Crystal record: Mn3O2F4 (P42/mnm)

The starting structure is Materials Project mp-849358.

Method
VASP relaxed the atoms and the lattice in PBE+U, with PBE PAW potentials (O, F, Mn_pv), a 520 eV cutoff, Gaussian smearing of 0.05 eV, U = 3.9 eV on Mn d and 5×5×3 k-points along the computed cell's own vectors. r2SCAN was run once at that geometry, with no U, from the same starting spins. The spins are collinear and spin–orbit coupling is left out, so no moment has an orbital part. An atom's moment is the part within a sphere round it, so the atoms' moments needn't add up to the cell's. In a test, such moments on V to Ni lay typically 0.2 to 0.4 μB from measured ordered moments. In a test, a search of spin orders like the one below ended with antiparallel spins for three in four known antiferromagnets, and with parallel ones for seven in eight ferromagnets.

Computing times, on virtual CPUs of a shared server
Method | k-points | Work | Runs | Total CPU time
PBE+U (VASP) | 5×5×3 | 1 cell of 18 atoms, relaxed | 4 | 52 min
r2SCAN (VASP) | 5×5×3 | 1 cell of 18 atoms, fixed geometry | 1 | 30 min
A total includes any relaxation, mostly from another method's geometry, and further runs for band edges, spin states, other properties or references, whose cells and meshes can differ.

The PBE+U formation energy is against the pure elements, each relaxed by the same method but with no U on Mn. It includes the fitted corrections of Wang et al. (2021) that the Materials Project uses: −0.687 eV for each O, −0.462 eV for each F and −1.668 eV for each Mn. In a test on known compounds, such values lay typically 0.05 eV per atom from measured enthalpies, and over 0.18 in one case of ten. It doesn't show whether the crystal is stable against other compounds.

Structure
The crystal is tetragonal, P42/mnm (No. 136), with a = 4.879 Å, c = 9.413 Å. These and the sites are of the conventional cell, and the computed one has 18 atoms.

Element | Site | Position | Spin moment in PBE+U (μB) | Spin moment in r2SCAN (μB)
O | 4f | 0.3158, 0.3158, 0 | −0.10 | −0.02
F | 8j | 0.3143, 0.3143, 0.3147 | 0.04 | 0.06
Mn | 2a | 0, 0, 0 | 4.62 | 4.53
Mn | 4e | 0, 0, 0.3488 | 4.01 | 3.90

Results
Net spin moment of the 18-atom cell: PBE+U gives 26.00 μB, r2SCAN gives 26.00 μB
Formation energy: PBE+U gives −2.548 eV/atom
Volume: PBE+U gives 12.45 Å³ per atom

In PBE+U the state given has parallel spins, and a gap at the computed k-points. Its spins started with sizes of 5 μB on Mn. The crystal was first relaxed from a start with parallel spins, and two other patterns of signs were then tried at that geometry. The first state is the one given. The nearest other had antiparallel spins that cancel, and lay 4 meV per atom of Mn above it. So small a difference leaves the true order open. The relaxation kept the symmetry of the atoms and their starting spins. Any distortions of under 0.02 Å were then averaged out. The crystal started in the space group P42nm and ended in P42/mnm.